MgSb2VO6 (R3)

The starting structure is that of MgBi2TiO6 (R3), with Ti replaced by V, and Bi replaced by Sb.

VASP relaxed the atoms and the lattice in PBE+U, with PBE PAW potentials (O, Mg, V_pv, Sb), a 520 eV cutoff, Gaussian smearing of 0.05 eV, U = 3.25 eV on V d and 5×5×5 k-points along the computed cell's own vectors. r2SCAN was run once at that geometry, with no U, from the same starting spins. The spins are collinear and spin–orbit coupling is left out, so no moment has an orbital part. An atom's moment is the part within a sphere round it, so the atoms' moments needn't add up to the cell's. In a test, such moments on V to Ni lay typically 0.2 to 0.4 μB from measured ordered moments. In a test, a search of spin orders like the one below ended with antiparallel spins for three in four known antiferromagnets, and with parallel ones for seven in eight ferromagnets.

Computing times, on virtual CPUs of a shared Intel Xeon server
Method | k-points | Work | Runs | Total CPU time
PBE+U (VASP) | 5×5×5 | 1 cell of 10 atoms, relaxed | 6 | 90 min
r2SCAN (VASP) | 5×5×5 | 1 cell of 10 atoms, fixed geometry | 1 | 6.4 min
A total includes any relaxation, mostly from another method's geometry, and further runs for band edges, spin states, other properties or references, whose cells and meshes can differ.

A machine-learned potential finds that the relaxed structure, once disturbed, distorts and gains about 24 meV per atom or more. The PBE+U formation energy is against the pure elements, each relaxed by the same method but with no U on V. It includes the fitted corrections of Wang et al. (2021) that the Materials Project uses: −0.687 eV for each O and −1.700 eV for each V. In a test on known compounds, such values lay typically 0.05 eV per atom from measured enthalpies, and over 0.18 in one case of ten. It doesn't show whether the crystal is stable against other compounds.

The crystal is trigonal, R3 (No. 146, hexagonal axes), with a = 5.653 Å, c = 14.450 Å. These and the sites are of the conventional cell, and the computed one has 10 atoms.

Element | Site | Position | Spin moment in PBE+U (μB) | Spin moment in r2SCAN (μB)
O | 9b | 0.3205, 0.1838, 0.1027 | −0.02 | −0.03
O | 9b | 0.1419, 0.3635, 0.2771 | 0.00 | 0.00
Mg | 3a | 0, 0, 0.2166 | 0.00 | 0.00
V | 3a | 0, 0, 0.7090 | 1.02 | 1.00
Sb | 3a | 0, 0, 0.5139 | 0.00 | 0.00
Sb | 3a | 0, 0, 0.0077 | 0.01 | 0.02

Net spin moment of the 10-atom cell: PBE+U gives 1.00 μB, r2SCAN gives 1.00 μB
Formation energy: PBE+U gives −2.180 eV/atom
Volume: PBE+U gives 13.33 Å³ per atom

In PBE+U the state given has parallel spins, and a gap at the computed k-points. Its spins started with sizes of 3 μB on V. The crystal was first relaxed from a start with parallel spins, and two other patterns of signs were then tried at that geometry. The first state is the one given. The nearest other had antiparallel spins that cancel, and lay within 1 meV per atom of V of it, above or below. So small a difference leaves the true order open. The relaxation kept the symmetry of the atoms and their starting spins. Any distortions of under 0.02 Å were then averaged out.